Crystal record: Bi2SbGaSe6 (R3m)

This crystal was built from Bi2SbGaTe6 (R3m; itself made from Bi2Te3 by substitution) by replacing Te by Se.

Method
The geometry is from r2SCAN+D3(BJ) (our DFT code, 500 eV cutoff) under symmetry constraints. Single-point runs followed with the hybrid HSE06+D3(BJ) (our DFT code) and MVS (VASP). Values from rVV10 (our DFT code) follow a separate relaxation.

Computing times, on virtual CPUs of a shared AMD EPYC server
Method | k-points | One run
r2SCAN+D3(BJ) (our DFT code) | 10×10×10 | 3.9 min on 2 CPUs
r2SCAN+D3(BJ) (VASP) | 10×10×10 | not given
rVV10 (our DFT code) | 10×10×10 | 2.2 min on 2 CPUs
MVS (VASP) | 10×10×10 | not given
r2SCAN+D3(BJ)-ATM (our DFT code) | 10×10×10 | 2 min on 2 CPUs
HSE06+D3(BJ) (our DFT code) | 5×5×5 | 57 s on 8 CPUs
HISS+SOC (our DFT code) | 5×5×5 | 5.9 min on 16 CPUs
One run is the wall time to compute the 10-atom cell from scratch, at fixed geometry with those k-points, plus any analysis of its bands, orbitals and charges, which differs between methods.

A machine-learned potential finds that this structure, once disturbed, distorts and gains at least 8 meV per atom. Spin-orbit coupling is left out of the properties listed below, though the crystal holds Bi and Sb. MVS is the meta-GGA “made very simple”, a forerunner of SCAN.

Structure
{"space_group": "R3m (No. 160, hexagonal axes)", "abc_angstrom": [4.003, 4.003, 57.603], "angles": [90, 90, 120], "sites": [["Ga", "3a", 0, 0, 0.6992], ["Sb", "3a", 0, 0, 0.3048], ["Se", "3a", 0, 0, 0.6116], ["Se", "3a", 0, 0, 0.0036], ["Se", "3a", 0, 0, 0.8951], ["Se", "3a", 0, 0, 0.1031], ["Se", "3a", 0, 0, 0.4992], ["Se", "3a", 0, 0, 0.3855], ["Bi", "3a", 0, 0, 0.7978], ["Bi", "3a", 0, 0, 0.2002]]}

Properties
Method | Band gap (eV) | Formation energy (eV/atom) | Volume per atom (Å³)
r2SCAN+D3(BJ) | 0.34 | −0.393 | 26.65
HSE06+D3(BJ) | 0.56 | n/a | n/a
rVV10 | 0.06 | −0.332 | 27.71
MVS | 0.57 | n/a | n/a

In r2SCAN+D3(BJ) the gap is indirect; the valence edge is mainly Se p; the conduction edge is mainly Se p and Ga s.